Relaxed structures: Sc4C3

In Sc4C3, one Sc atom in 16 was replaced by Cu, Pt or Au. All runs used one cell of 28 atoms, in which the atoms and the lattice relaxed.

Cu substituting for Sc in Sc4C3 (I-43d), 1 in 16, relaxed in r2SCAN:
{"group": "R3", "cell": {"a": 10.046, "c": 12.639}, "sites": [["C", "9b", 0.0405, 0.2191, 0.9698], ["C", "9b", 0.0412, 0.8303, 0.2099], ["C", "9b", 0.0472, 0.2125, 0.4589], ["C", "9b", 0.0496, 0.8412, 0.7036], ["Cu", "3a", 0, 0, 0.7604], ["Sc", "3a", 0, 0, 0.0467], ["Sc", "3a", 0, 0, 0.2971], ["Sc", "3a", 0, 0, 0.5479], ["Sc", "9b", 0.1285, 0.3634, 0.8189], ["Sc", "9b", 0.1336, 0.7622, 0.0708], ["Sc", "9b", 0.1344, 0.3716, 0.3183], ["Sc", "9b", 0.1414, 0.7618, 0.5657]]}

Cu substituting for Sc in Sc4C3 (I-43d), 1 in 16, relaxed in PBEsol:
{"group": "R3", "cell": {"a": 9.95, "c": 12.509}, "sites": [["C", "9b", 0.0407, 0.2198, 0.9701], ["C", "9b", 0.0415, 0.8312, 0.2095], ["C", "9b", 0.047, 0.2126, 0.4589], ["C", "9b", 0.0496, 0.8408, 0.7033], ["Cu", "3a", 0, 0, 0.7629], ["Sc", "3a", 0, 0, 0.0489], ["Sc", "3a", 0, 0, 0.2992], ["Sc", "3a", 0, 0, 0.5495], ["Sc", "9b", 0.1274, 0.3645, 0.8184], ["Sc", "9b", 0.1319, 0.7596, 0.0702], ["Sc", "9b", 0.1334, 0.3726, 0.3174], ["Sc", "9b", 0.1407, 0.7596, 0.5653]]}

Cu substituting for Sc in Sc4C3 (I-43d), 1 in 16, relaxed in r2SCAN+SOC:
{"group": "R3", "cell": {"a": 10.043, "c": 12.642}, "sites": [["C", "9b", 0.0407, 0.2192, 0.9698], ["C", "9b", 0.0414, 0.8305, 0.2098], ["C", "9b", 0.0475, 0.2126, 0.4589], ["C", "9b", 0.0496, 0.8409, 0.7037], ["Cu", "3a", 0, 0, 0.7602], ["Sc", "3a", 0, 0, 0.0467], ["Sc", "3a", 0, 0, 0.297], ["Sc", "3a", 0, 0, 0.5477], ["Sc", "9b", 0.1285, 0.3635, 0.819], ["Sc", "9b", 0.1336, 0.7622, 0.0709], ["Sc", "9b", 0.1344, 0.3717, 0.3183], ["Sc", "9b", 0.1414, 0.7617, 0.5658]]}

Pt substituting for Sc in Sc4C3 (I-43d), 1 in 16, relaxed in r2SCAN:
{"group": "R3", "cell": {"a": 10.072, "c": 12.701}, "sites": [["C", "9b", 0.0369, 0.2214, 0.9716], ["C", "9b", 0.0406, 0.8296, 0.2106], ["C", "9b", 0.0464, 0.2125, 0.4592], ["C", "9b", 0.0482, 0.8346, 0.7048], ["Pt", "3a", 0, 0, 0.7595], ["Sc", "3a", 0, 0, 0.043], ["Sc", "3a", 0, 0, 0.2955], ["Sc", "3a", 0, 0, 0.5433], ["Sc", "9b", 0.1284, 0.3638, 0.8201], ["Sc", "9b", 0.1318, 0.3689, 0.3176], ["Sc", "9b", 0.133, 0.7632, 0.071], ["Sc", "9b", 0.1406, 0.7629, 0.5647]]}

Pt substituting for Sc in Sc4C3 (I-43d), 1 in 16, relaxed in PBEsol:
{"group": "R3", "cell": {"a": 9.98, "c": 12.542}, "sites": [["C", "9b", 0.0367, 0.2216, 0.9713], ["C", "9b", 0.0405, 0.8296, 0.2101], ["C", "9b", 0.0459, 0.2122, 0.4588], ["C", "9b", 0.0487, 0.8364, 0.7038], ["Pt", "3a", 0, 0, 0.7662], ["Sc", "3a", 0, 0, 0.0449], ["Sc", "3a", 0, 0, 0.2978], ["Sc", "3a", 0, 0, 0.5463], ["Sc", "9b", 0.1271, 0.3645, 0.8193], ["Sc", "9b", 0.1316, 0.3709, 0.3169], ["Sc", "9b", 0.1318, 0.7608, 0.0699], ["Sc", "9b", 0.1387, 0.7612, 0.5647]]}

Pt substituting for Sc in Sc4C3 (I-43d), 1 in 16, relaxed in r2SCAN+SOC:
{"group": "R3", "cell": {"a": 10.072, "c": 12.706}, "sites": [["C", "9b", 0.0369, 0.2216, 0.9717], ["C", "9b", 0.0405, 0.8295, 0.2106], ["C", "9b", 0.0466, 0.2127, 0.4592], ["C", "9b", 0.0481, 0.8348, 0.705], ["Pt", "3a", 0, 0, 0.7592], ["Sc", "3a", 0, 0, 0.0428], ["Sc", "3a", 0, 0, 0.2953], ["Sc", "3a", 0, 0, 0.5432], ["Sc", "9b", 0.1285, 0.3638, 0.8201], ["Sc", "9b", 0.1316, 0.3687, 0.3176], ["Sc", "9b", 0.1331, 0.7633, 0.0711], ["Sc", "9b", 0.1406, 0.7628, 0.5647]]}

Au substituting for Sc in Sc4C3 (I-43d), 1 in 16, relaxed in r2SCAN:
{"group": "R3", "cell": {"a": 10.098, "c": 12.642}, "sites": [["Au", "3a", 0, 0, 0.7772], ["C", "9b", 0.0408, 0.2198, 0.969], ["C", "9b", 0.0423, 0.8332, 0.209], ["C", "9b", 0.0453, 0.2108, 0.4587], ["C", "9b", 0.048, 0.829, 0.7023], ["Sc", "3a", 0, 0, 0.0454], ["Sc", "3a", 0, 0, 0.2973], ["Sc", "3a", 0, 0, 0.5477], ["Sc", "9b", 0.1305, 0.3645, 0.8187], ["Sc", "9b", 0.1319, 0.7619, 0.0704], ["Sc", "9b", 0.1333, 0.3685, 0.3174], ["Sc", "9b", 0.1418, 0.7646, 0.5653]]}

Au substituting for Sc in Sc4C3 (I-43d), 1 in 16, relaxed in PBEsol:
{"group": "R3", "cell": {"a": 10.002, "c": 12.513}, "sites": [["Au", "3a", 0, 0, 0.7804], ["C", "9b", 0.0404, 0.22, 0.9693], ["C", "9b", 0.042, 0.8328, 0.2088], ["C", "9b", 0.0449, 0.2109, 0.4585], ["C", "9b", 0.0483, 0.8313, 0.7016], ["Sc", "3a", 0, 0, 0.0472], ["Sc", "3a", 0, 0, 0.2991], ["Sc", "3a", 0, 0, 0.5497], ["Sc", "9b", 0.1289, 0.3649, 0.8181], ["Sc", "9b", 0.1307, 0.7598, 0.0696], ["Sc", "9b", 0.1322, 0.3698, 0.3166], ["Sc", "9b", 0.14, 0.7626, 0.5653]]}

Au substituting for Sc in Sc4C3 (I-43d), 1 in 16, relaxed in r2SCAN+SOC:
{"group": "R3", "cell": {"a": 10.096, "c": 12.647}, "sites": [["Au", "3a", 0, 0, 0.7758], ["C", "9b", 0.0408, 0.2199, 0.9692], ["C", "9b", 0.0423, 0.8331, 0.209], ["C", "9b", 0.0453, 0.211, 0.4588], ["C", "9b", 0.048, 0.8293, 0.7024], ["Sc", "3a", 0, 0, 0.0453], ["Sc", "3a", 0, 0, 0.2971], ["Sc", "3a", 0, 0, 0.5473], ["Sc", "9b", 0.1303, 0.3645, 0.8188], ["Sc", "9b", 0.1319, 0.762, 0.0705], ["Sc", "9b", 0.1333, 0.3686, 0.3175], ["Sc", "9b", 0.1419, 0.7645, 0.5653]]}
